Relaxed structures: PdCoGe

In PdCoGe, one Co atom in 9 was replaced by Mn or Fe. All runs used one cell of 27 atoms, in which the atoms and the lattice relaxed.

PdCoGe (P-62m), spin-polarized, not the ground state, relaxed in r2SCAN (doubtful: the cell's symmetry or starting geometry may have kept it from a lower structure):
{"group": "P-62m", "cell": {"a": 6.894, "c": 3.013}, "sites": [["Co", "3f", 0, 0.384, 0], ["Ge", "1a", 0, 0, 0], ["Ge", "2d", "1/3", "2/3", 0.5], ["Pd", "3g", 0, 0.7122, 0.5]]}

PdCoGe (P-62m), spin-polarized, not the ground state, relaxed in PBEsol:
{"group": "P-62m", "cell": {"a": 6.909, "c": 2.859}, "sites": [["Co", "3f", 0, 0.3729, 0], ["Ge", "1a", 0, 0, 0], ["Ge", "2d", "1/3", "2/3", 0.5], ["Pd", "3g", 0, 0.7055, 0.5]]}

PdCoGe (P-62m), spin-polarized, not the ground state, relaxed in HSE06 (doubtful):
{"group": "P-62m", "cell": {"a": 7.0, "c": 3.064}, "sites": [["Co", "3f", 0, 0.6139, 0], ["Ge", "1a", 0, 0, 0], ["Ge", "2d", "1/3", "2/3", 0.5], ["Pd", "3g", 0, 0.2889, 0.5]]}

Mn substituting for Co in PdCoGe (P-62m), 1 in 9, spin-polarized, not the ground state, relaxed in r2SCAN (doubtful: the cells may differ in a second way, such as a distortion that only some of them made, so their differences needn't come from the stated change):
{"group": "Amm2", "cell": {"a": 9.071, "b": 11.741, "c": 7.048}, "sites": [["Co", "4c", 0.3332, 0, 0.6092], ["Co", "4d", 0, 0.1953, 0.1811], ["Co", "8f", 0.3397, 0.1876, 0.1877], ["Ge", "2a", 0, 0, 0.0263], ["Ge", "4c", 0.3352, 0, 0.0296], ["Ge", "4e", 0.5, 0.1836, 0.4931], ["Ge", "8f", 0.1816, 0.181, 0.4947], ["Mn", "2a", 0, 0, 0.6183], ["Pd", "2b", 0.5, 0, 0.3146], ["Pd", "4c", 0.163, 0, 0.3106], ["Pd", "4e", 0.5, 0.129, 0.8409], ["Pd", "8f", 0.1683, 0.1319, 0.8456]]}

Mn substituting for Co in PdCoGe (P-62m), 1 in 9, spin-polarized, not the ground state, relaxed in PBEsol:
{"group": "Amm2", "cell": {"a": 8.701, "b": 11.797, "c": 7.0}, "sites": [["Co", "4c", 0.352, 0, 0.626], ["Co", "4d", 0, 0.1877, 0.1819], ["Co", "8f", 0.328, 0.1874, 0.184], ["Ge", "2a", 0, 0, 0.0346], ["Ge", "4c", 0.3341, 0, 0.0122], ["Ge", "4e", 0.5, 0.1686, 0.5064], ["Ge", "8f", 0.1742, 0.1811, 0.4904], ["Mn", "2a", 0, 0, 0.6154], ["Pd", "2b", 0.5, 0, 0.2966], ["Pd", "4c", 0.1727, 0, 0.3151], ["Pd", "4e", 0.5, 0.1464, 0.8581], ["Pd", "8f", 0.1642, 0.1331, 0.839]]}

Mn substituting for Co in PdCoGe (P-62m), 1 in 9, spin-polarized, not the ground state, relaxed in HSE06 (doubtful):
{"group": "Amm2", "cell": {"a": 8.725, "b": 12.408, "c": 7.16}, "sites": [["Co", "4c", 0.3207, 0, 0.3669], ["Co", "4d", 0, 0.1883, 0.8097], ["Co", "8f", 0.3429, 0.1822, 0.8198], ["Ge", "2a", 0, 0, 0.9971], ["Ge", "4c", 0.3352, 0, 0.9989], ["Ge", "4e", 0.5, 0.1817, 0.5174], ["Ge", "8f", 0.1677, 0.1619, 0.4938], ["Mn", "2a", 0, 0, 0.3616], ["Pd", "2b", 0.5, 0, 0.6767], ["Pd", "4c", 0.1698, 0, 0.711], ["Pd", "4e", 0.5, 0.1368, 0.1733], ["Pd", "8f", 0.1707, 0.1557, 0.1389]]}

Fe substituting for Co in PdCoGe (P-62m), 1 in 9, spin-polarized, not the ground state, relaxed in r2SCAN (doubtful: the cells may differ in a second way, such as a distortion that only some of them made, so their differences needn't come from the stated change):
{"group": "Amm2", "cell": {"a": 9.175, "b": 11.825, "c": 6.936}, "sites": [["Co", "4c", 0.3533, 0, 0.3669], ["Co", "4d", 0, 0.1838, 0.8098], ["Co", "8f", 0.3207, 0.1953, 0.8153], ["Fe", "2a", 0, 0, 0.3975], ["Ge", "2a", 0, 0, 0.9535], ["Ge", "4c", 0.3346, 0, 0.9993], ["Ge", "4e", 0.5, 0.1608, 0.4893], ["Ge", "8f", 0.152, 0.1817, 0.5134], ["Pd", "2b", 0.5, 0, 0.7158], ["Pd", "4c", 0.1871, 0, 0.6885], ["Pd", "4e", 0.5, 0.1521, 0.1307], ["Pd", "8f", 0.1611, 0.1292, 0.1624]]}

Fe substituting for Co in PdCoGe (P-62m), 1 in 9, spin-polarized, not the ground state, relaxed in PBEsol:
{"group": "Amm2", "cell": {"a": 8.669, "b": 11.828, "c": 6.975}, "sites": [["Co", "4c", 0.352, 0, 0.3708], ["Co", "4d", 0, 0.1856, 0.8145], ["Co", "8f", 0.326, 0.1877, 0.8179], ["Fe", "2a", 0, 0, 0.3857], ["Ge", "2a", 0, 0, 0.9635], ["Ge", "4c", 0.3339, 0, 0.9882], ["Ge", "4e", 0.5, 0.1685, 0.4942], ["Ge", "8f", 0.17, 0.1819, 0.5105], ["Pd", "2b", 0.5, 0, 0.7026], ["Pd", "4c", 0.1739, 0, 0.682], ["Pd", "4e", 0.5, 0.1473, 0.142], ["Pd", "8f", 0.163, 0.1323, 0.1628]]}
